Zr2MnRh (Immm)

Zr2MnRh was modelled from Zr2MnRh (P4/mmm) by rearranging the Mn and Rh atoms into a pattern of space group Immm.

VASP relaxed the cell in r2SCAN, with PBE PAW potentials (Mn_pv, Zr_sv, Rh_pv), a 500 eV cutoff, Gaussian smearing of 0.1 eV. A copy was also relaxed with PBEsol (VASP) and the machine-learned potential MACE-MPA-0.

Computing times, on virtual CPUs of a shared AMD EPYC server
Method | k-points | One run
r2SCAN (VASP) | 6×6×6 | not given
r2SCAN (GPAW) | 6×6×6 | 29 min on 8 CPUs
PBEsol (VASP) | 6×6×6 | not given
r2SCAN-L (VASP) | 6×6×6 | not given
MACE-MPA-0 | n/a | under 1 s on 1 CPU
One run is the wall time to compute the 16-atom cell from scratch, at fixed geometry with those k-points, plus any analysis of its bands, orbitals and charges, which differs between methods.

The properties listed below are for a state with no moment on Mn. The formation energy's elemental references include antiferromagnetic fcc Mn. The density of states is a broadened average over interpolated bands, and can be 20% or more from the value at the Fermi level itself.

Method | Formation energy (eV/atom) | Volume per atom (Å³) | Bulk modulus (GPa) | Density of states within 0.4 eV of E_F (states/eV per atom)
r2SCAN | −0.409 | 16.85 | n/a | 0.49
PBEsol | −0.461 | 16.36 | n/a | 0.64
MACE-MPA-0 | −0.453 | 17.22 | 127 | n/a

It has no band gap in r2SCAN, and the states at the Fermi level are mainly Rh d, Zr d and Mn d.

At 0 K, MACE-MPA-0 finds no imaginary vibration in a supercell of 64 atoms. In r2SCAN another ordering, of space group P4/mmm, lies 43 meV/atom lower.

data_Zr2MnRh
_symmetry_space_group_name_H-M 'Immm'
_symmetry_Int_Tables_number 71
_cell_length_a 6.448
_cell_length_b 6.482
_cell_length_c 12.899
_cell_angle_alpha 90
_cell_angle_beta 90
_cell_angle_gamma 90
loop_
_atom_site_label
_atom_site_fract_x
_atom_site_fract_y
_atom_site_fract_z
Mn1 0 0.5 0
Mn2 0 0 0
Rh1 0 0 0.5
Rh2 0.5 0 0
Zr1 0.2435 0.2508 0.1245
Mn3 0 0.5 0.2495
Rh3 0 0 0.2502